Relaxed structures: AgAlTe2

The amount of Sn in AgAlTe2 was varied, by putting it in place of one Al atom in cells of 40 and 16 atoms. In each cell the atoms and the lattice relaxed.

Sn substituting for Al in AgAlTe2 (I-42d), 10% Sn, spin-polarized, relaxed in r2SCAN:
{"group": "I-4", "cell": {"a": 14.291, "c": 12.243}, "sites": [["Ag", "2a", 0, 0, 0], ["Ag", "2c", 0, 0.5, 0.25], ["Ag", "8g", 0.0967, 0.3019, 0.5027], ["Ag", "8g", 0.1048, 0.7986, 0.7585], ["Al", "2d", 0, 0.5, 0.75], ["Al", "8g", 0.1022, 0.3013, 0.0009], ["Al", "8g", 0.1038, 0.7964, 0.2433], ["Sn", "2b", 0, 0, 0.5], ["Te", "8g", 0.0385, 0.644, 0.8769], ["Te", "8g", 0.0437, 0.1605, 0.1224], ["Te", "8g", 0.0573, 0.1535, 0.6423], ["Te", "8g", 0.0589, 0.6553, 0.3728], ["Te", "8g", 0.2463, 0.2486, 0.8801]]}

Sn substituting for Al in AgAlTe2 (I-42d), 10% Sn, spin-polarized, relaxed in LDA (doubtful):
{"group": "I-4", "cell": {"a": 13.916, "c": 12.16}, "sites": [["Ag", "2a", 0, 0, 0], ["Ag", "2c", 0, 0.5, 0.25], ["Ag", "8g", 0.0969, 0.3024, 0.5013], ["Ag", "8g", 0.1038, 0.7989, 0.7562], ["Al", "2d", 0, 0.5, 0.75], ["Al", "8g", 0.1019, 0.3005, 0.0007], ["Al", "8g", 0.1031, 0.7965, 0.2441], ["Sn", "2b", 0, 0, 0.5], ["Te", "8g", 0.0422, 0.6462, 0.8766], ["Te", "8g", 0.0458, 0.1564, 0.1232], ["Te", "8g", 0.0562, 0.6532, 0.3731], ["Te", "8g", 0.0562, 0.1565, 0.6399], ["Te", "8g", 0.249, 0.2497, 0.8793]]}

Sn substituting for Al in AgAlTe2 (I-42d), 25% Sn, relaxed in r2SCAN:
16
Lattice="3.2046 6.2109 -3.2099 -3.2046 6.2109 3.2099 6.4331 0 6.4436" pbc="T T T"
Te 1.766 4.506 -1.57
Ag 0 0.062 0
Sn 0 6.222 0
Te 4.851 4.698 1.488
Te 1.792 1.575 1.584
Te 1.68 7.849 1.752
Al 3.217 0.039 3.222
Ag 0.06 3.11 3.176
Ag 3.217 6.095 3.222
Al 0.116 9.319 3.24
Al 6.317 9.319 3.203
Ag 6.373 3.11 3.267
Te 4.753 7.849 4.692
Te 4.641 1.575 4.859
Te 1.582 4.698 4.956
Te 4.667 4.506 8.014

Sn substituting for Al in AgAlTe2 (I-42d), 25% Sn, relaxed in LDA:
16
Lattice="3.1223 6.1603 -3.1269 -3.1223 6.1603 3.1269 6.2582 0 6.2676" pbc="T T T"
Te 1.716 4.482 -1.584
Ag 0 0.068 0
Sn 0 6.172 0
Te 1.687 1.562 1.541
Te 4.725 4.649 1.495
Te 1.676 7.785 1.701
Al 3.129 0.034 3.134
Ag 0.05 3.081 3.092
Ag 3.129 6.044 3.134
Al 6.158 9.244 3.116
Ag 6.208 3.081 3.175
Al 0.1 9.244 3.151
Te 4.583 7.785 4.567
Te 4.572 1.562 4.726
Te 1.533 4.649 4.773
Te 4.542 4.482 7.851
